Crystal record: Sc3CuRh2Ga3 (P-62m)

This crystal was derived from Sc3RuRh2Ga3 (P-62m) by replacing Ru by Cu.

How was it computed?
Our DFT code relaxed the cell in r2SCAN, with our DFT code's soft PAW datasets, plane waves to 500 eV, Gaussian smearing of 0.1 eV. A copy was also relaxed with the machine-learned potential PET-OMAD-S.

Computing times, on virtual CPUs of a shared AMD EPYC server
Method | k-points | One run
r2SCAN (our DFT code) | 5×5×10 | 61 s on 1 CPU
v2-sregTM (VASP) | 5×5×10 | not given
MS2 (GPAW) | 5×5×10 | not given
HSE06 (our DFT code) | 5×5×10 | 86 s on 6 CPUs
PET-OMAD-S | n/a | under 1 s on 1 CPU
One run is the wall time to compute the 9-atom cell from scratch, at fixed geometry with those k-points, plus any analysis of its bands, orbitals and charges, which differs between methods.

The resistivity is only the part that phonons cause in a perfect, ordered crystal, by the Boltzmann equation with harmonic phonons and no thermal expansion. In tests, half of 74 compounds measured 1.1 to 2 times r2SCAN's value, or 1.2 to 2.1 times PBEsol's, in part from their defects. A quarter measured more, carbides often several times as much, and a few about a third less than was computed. The mean over directions is the inverse of the mean conductivity, and is near a polycrystal's value.

What does the calculation predict?
Property | r2SCAN | PET-OMAD-S
Formation energy (eV/atom) | −0.799 | −0.770
Volume per atom (Å³) | 16.37 | 16.08
Resistivity from phonons at 300 K (mean over directions), in μΩ cm | 34.8 | n/a
Bulk modulus (GPa) | n/a | 109

It has no band gap in r2SCAN. It has none in HSE06 either.

What is known of its stability?
At 0 K, r2SCAN finds no imaginary vibration in a supercell of 144 atoms.

Where are the atoms?
The crystal is hexagonal (P-62m). Its primitive cell in extended XYZ format, in Å:
9
Lattice="7.227 0 0 -3.6135 6.2587 0 0 0 3.2572" pbc="T T T"
Sc -2.175 3.768 0
Sc 4.351 0 0
Sc 1.438 2.491 0
Ga -0.968 1.677 1.629
Ga 1.937 0 1.629
Ga 2.645 4.581 1.629
Cu 0 0 0
Rh 3.613 2.086 1.629
Rh 0 4.172 1.629